Relaxed structures: Ba2Au3CuAs4

In Ba2Au3CuAs4, one Au atom in 9 (5-fold site) was replaced by Li, Ag or Cd. All runs used one cell of 30 atoms, in which the atoms and the lattice relaxed.

Ba2Au3CuAs4 (C222), relaxed in r2SCAN:
{"group": "C222", "cell": {"a": 6.556, "b": 6.587, "c": 10.434}, "sites": [["As", "2c", 0, 0.5, 0.5], ["As", "2d", 0, 0, 0.5], ["As", "4k", 0.25, 0.25, 0.1243], ["Au", "2b", 0, 0.5, 0], ["Au", "4k", 0.25, 0.25, 0.3766], ["Ba", "4k", 0.25, 0.25, 0.7539], ["Cu", "2a", 0, 0, 0]]}

Ba2Au3CuAs4 (C222), relaxed in HSE06:
{"group": "C222", "cell": {"a": 6.49, "b": 6.505, "c": 10.629}, "sites": [["As", "2c", 0, 0.5, 0.5], ["As", "2d", 0, 0, 0.5], ["As", "4k", 0.25, 0.25, 0.8736], ["Au", "2b", 0, 0.5, 0], ["Au", "4k", 0.25, 0.25, 0.6277], ["Ba", "4k", 0.25, 0.25, 0.244], ["Cu", "2a", 0, 0, 0]]}

Li substituting for Au (5-fold site) in Ba2Au3CuAs4 (C222), 1 in 9, relaxed in r2SCAN:
30
Lattice="4.6245 4.6171 0 -9.2347 4.6028 0 0 0 10.4884" pbc="T T T"
Cu -4.615 4.608 0.015
Au -2.303 6.916 0.017
As -6.914 4.597 1.319
As -2.316 4.618 1.319
As 2.315 4.615 1.304
Ba 0.002 2.306 2.498
Ba -4.627 6.932 2.63
Ba 0.022 6.9 2.63
Au -6.927 4.607 3.944
Au -2.303 4.608 3.944
Au 2.315 4.615 3.917
As -4.615 4.608 5.239
As -2.303 6.916 5.239
As -0.015 0.09 5.257
As -2.221 2.29 5.26
As 2.226 2.322 5.26
As 0.02 4.522 5.257
Au -4.621 6.927 6.494
Au 0.015 6.905 6.494
Li 0.002 2.306 6.609
Ba -6.92 4.604 7.901
Ba -2.31 4.611 7.901
Ba 2.315 4.615 7.918
As 0.002 2.306 9.211
As -4.599 6.914 9.164
As -0.007 6.918 9.164
Au -2.345 2.316 10.478
Cu -0.006 4.621 10.478
Au -6.885 6.899 10.478
Cu -4.6 9.211 10.478

Li substituting for Au (5-fold site) in Ba2Au3CuAs4 (C222), 1 in 9, relaxed in PBEsol:
30
Lattice="4.5587 4.5537 0 -9.1084 4.5447 0 0 0 10.4057" pbc="T T T"
Cu -4.553 4.548 0.003
Au -2.273 6.825 0.01
As -6.825 4.541 1.299
As -2.281 4.555 1.299
As 2.281 4.552 1.288
Ba 0.001 2.275 2.481
Ba -4.566 6.839 2.604
Ba 0.019 6.81 2.604
Au -6.836 4.549 3.887
Au -2.27 4.546 3.887
Au 2.281 4.552 3.869
As -0.013 0.088 5.219
As -2.19 2.264 5.222
As 2.193 2.287 5.222
As -4.553 4.548 5.198
As 0.016 4.462 5.219
As -2.273 6.825 5.198
Au -4.56 6.835 6.475
Au 0.014 6.814 6.475
Li 0.001 2.275 6.575
Ba -6.83 4.547 7.841
Ba -2.276 4.548 7.841
Ba 2.281 4.552 7.854
As 0.001 2.275 9.13
As -4.54 6.819 9.097
As -0.006 6.83 9.097
Au -2.3 2.28 10.397
Cu -0.001 4.56 10.4
Au -6.805 6.815 10.397
Cu -4.546 9.089 10.4

Li substituting for Au (5-fold site) in Ba2Au3CuAs4 (C222), 1 in 9, relaxed in HSE06:
30
Lattice="4.5616 4.5609 0 -9.1397 4.5773 0 0 0 10.6683" pbc="T T T"
Cu -4.573 4.572 0.014
Au -2.292 6.852 0.012
As 2.278 4.564 1.345
As -6.847 4.568 1.36
As -2.298 4.576 1.36
Ba -0.003 2.283 2.537
Ba 0.005 6.834 2.652
Ba -4.589 6.871 2.652
Au 2.278 4.564 3.936
Au -6.856 4.575 3.966
Au -2.289 4.568 3.966
As -0.012 0.099 5.346
As -2.189 2.275 5.35
As 2.183 2.291 5.35
As 0.006 4.467 5.346
As -4.573 4.572 5.33
As -2.292 6.852 5.329
Au -0.001 6.839 6.654
Au -4.582 6.865 6.654
Li -0.003 2.283 6.752
Ba -6.854 4.575 8.061
Ba -2.291 4.569 8.061
Ba 2.278 4.564 8.072
As -0.003 2.283 9.327
As -0.014 6.848 9.305
As -4.569 6.856 9.305
Cu 0.007 0.006 10.664
Au -2.302 2.295 10.661
Cu -0.013 4.56 10.664
Au -6.843 6.848 10.661

Ag substituting for Au (5-fold site) in Ba2Au3CuAs4 (C222), 1 in 9, relaxed in r2SCAN:
30
Lattice="4.658 4.6495 0 -9.2887 4.6222 0 0 0 10.4533" pbc="T T T"
Au -2.357 2.307 0.001
Cu 0.016 4.657 0.001
Au -6.923 6.955 0.001
Au -2.311 6.956 0.005
Cu -4.637 9.255 0.001
As -6.964 4.626 1.298
As -2.316 4.637 1.298
As 2.334 4.645 1.313
Ba 0.005 2.32 2.537
Ba -4.636 6.954 2.585
Ba 0.014 6.958 2.585
Au -6.965 4.628 3.928
Au -2.314 4.635 3.928
Au 2.334 4.645 3.948
As -2.325 2.316 5.22
As -4.64 4.631 5.22
As 0.01 4.645 5.218
As -6.954 6.947 5.22
As -2.311 6.956 5.221
As -4.631 9.268 5.218
Au -4.651 2.316 6.501
Au -4.629 6.947 6.501
Ag 0.005 2.32 6.559
Ba -6.964 4.628 7.884
Ba -2.315 4.634 7.884
Ba 2.334 4.645 7.879
As -4.654 2.318 9.142
As -4.625 6.945 9.142
As 0.005 2.32 9.207
Cu -4.64 4.631 10.448

Ag substituting for Au (5-fold site) in Ba2Au3CuAs4 (C222), 1 in 9, relaxed in PBEsol:
30
Lattice="4.5909 4.5857 0 -9.1567 4.5606 0 0 0 10.3806" pbc="T T T"
Au -2.312 2.28 0.001
Cu 0.014 4.592 0.002
Au -6.836 6.858 0.001
Au -2.279 6.862 0.003
Cu -4.571 9.131 0.002
As -6.866 4.564 1.283
As -2.282 4.574 1.283
As 2.3 4.582 1.292
Ba 0.004 2.289 2.52
Ba -4.571 6.86 2.564
Ba 0.014 6.863 2.564
Au -6.866 4.565 3.876
Au -2.282 4.572 3.876
Au 2.3 4.582 3.886
As -0.001 0.001 5.185
As -2.286 2.284 5.186
As 2.295 2.293 5.186
As -4.574 4.569 5.185
As 0.009 4.576 5.185
As -2.279 6.862 5.186
Au -4.583 2.283 6.488
Ag 0.004 2.289 6.526
Au -4.566 6.854 6.488
Ba -6.866 4.566 7.831
Ba -2.283 4.572 7.831
Ba 2.3 4.582 7.829
As -4.586 2.287 9.088
As 0.004 2.289 9.135
As -4.562 6.851 9.088
Cu -4.574 4.569 10.376

Ag substituting for Au (5-fold site) in Ba2Au3CuAs4 (C222), 1 in 9, relaxed in HSE06:
30
Lattice="4.5832 4.579 0 -9.1966 4.6093 0 0 0 10.6631" pbc="T T T"
Au -2.319 2.293 0.003
Cu -4.603 4.599 0.001
Cu -0.004 4.591 0.002
Cu 4.577 4.577 0.002
Au -6.887 6.906 0.003
Au -2.312 6.889 0.003
As -6.898 4.603 1.348
As -2.309 4.596 1.348
As 2.287 4.584 1.36
Ba -0.005 2.295 2.575
Ba -4.61 6.898 2.608
Ba -0.014 6.88 2.608
Au -6.898 4.605 3.956
Au -2.308 4.594 3.956
Au 2.287 4.584 3.971
As -2.321 2.299 5.32
As -4.603 4.599 5.329
As -0.01 4.609 5.318
As -6.886 6.899 5.32
As -2.312 6.889 5.329
As -4.614 9.169 5.318
Au -4.607 2.312 6.695
Ag -0.005 2.295 6.708
Au -4.599 6.886 6.695
Ba -6.9 4.606 8.071
Ba -2.306 4.593 8.071
Ba 2.287 4.584 8.061
As -4.603 2.309 9.312
As -4.603 6.89 9.312
As -0.005 2.295 9.353

Cd substituting for Au (5-fold site) in Ba2Au3CuAs4 (C222), 1 in 9, relaxed in r2SCAN:
30
Lattice="4.6947 4.677 0 -9.3474 4.6349 0 0 0 10.4285" pbc="T T T"
Au -2.438 2.308 0.013
Cu 0.021 4.784 0.018
Au -6.895 6.99 0.013
Au -2.319 6.987 0.018
Cu -4.66 9.191 0.018
As -7.023 4.644 1.285
As -2.311 4.654 1.285
As 2.354 4.67 1.312
Ba 0.007 2.331 2.487
Ba -4.682 2.332 2.589
Ba -4.651 6.966 2.589
Au -7.018 4.647 3.913
Au -2.316 4.651 3.913
Au 2.354 4.67 3.953
As -2.385 2.338 5.183
As -4.667 4.649 5.202
As 0.005 4.714 5.182
As -6.948 6.96 5.183
As -2.319 6.987 5.207
As -4.644 9.261 5.182
Au -4.692 2.336 6.485
Au -4.641 6.962 6.485
Cd 0.007 2.331 6.565
Ba -6.993 4.628 7.88
Ba -2.341 4.669 7.88
Ba 2.354 4.67 7.876
As -4.706 2.354 9.106
As -4.628 6.944 9.106
As 0.007 2.331 9.249
Cu -4.667 4.649 10.394

Cd substituting for Au (5-fold site) in Ba2Au3CuAs4 (C222), 1 in 9, relaxed in PBEsol:
30
Lattice="4.6219 4.6093 0 -9.2048 4.5704 0 0 0 10.3712" pbc="T T T"
Au -2.392 2.275 0.008
Cu 0.025 4.7 0.017
Au -6.799 6.892 0.008
Au -2.285 6.888 0.013
Cu -4.595 9.076 0.017
As -6.914 4.581 1.273
As -2.278 4.586 1.273
As 2.317 4.603 1.301
Ba 0.006 2.298 2.477
Ba -4.61 2.297 2.571
Ba -4.582 6.87 2.571
Au -6.908 4.581 3.861
Au -2.284 4.586 3.861
Au 2.317 4.603 3.894
As -2.343 2.303 5.156
As -4.596 4.583 5.173
As 0.005 4.641 5.154
As -6.849 6.864 5.156
As -2.285 6.888 5.177
As -4.575 9.135 5.154
Au -4.619 2.302 6.481
Au -4.572 6.865 6.481
Cd 0.006 2.298 6.555
Ba -6.887 4.565 7.838
Ba -2.305 4.602 7.838
Ba 2.317 4.603 7.831
As -4.634 2.32 9.062
As -4.558 6.846 9.062
As 0.006 2.298 9.215
Cu -4.596 4.583 10.348

Cd substituting for Au (5-fold site) in Ba2Au3CuAs4 (C222), 1 in 9, relaxed in HSE06:
30
Lattice="4.6336 4.6272 0 -9.2528 4.6128 0 0 0 10.609" pbc="T T T"
Au -2.382 2.299 0.013
Cu 0.006 4.701 0.014
Au -6.866 6.936 0.013
Au -2.307 6.931 0.012
Cu -4.62 9.161 0.014
As -6.942 4.616 1.329
As -2.306 4.619 1.329
As 2.319 4.625 1.349
Ba 0.002 2.311 2.533
Ba -4.633 2.314 2.606
Ba -4.615 6.922 2.606
Au -6.945 4.621 3.935
Au -2.303 4.614 3.935
Au 2.319 4.625 3.973
As -2.383 2.324 5.271
As -4.624 4.618 5.298
As -0.01 4.695 5.269
As -6.865 6.911 5.271
As -2.307 6.931 5.3
As -4.605 9.167 5.269
Au -4.648 2.327 6.654
Cd 0.002 2.311 6.667
Au -4.6 6.908 6.654
Ba -6.919 4.599 8.046
Ba -2.329 4.636 8.046
Ba 2.319 4.625 8.036
As -4.648 2.331 9.259
As -4.6 6.905 9.259
As 0.002 2.311 9.352
Cu -4.624 4.618 10.605
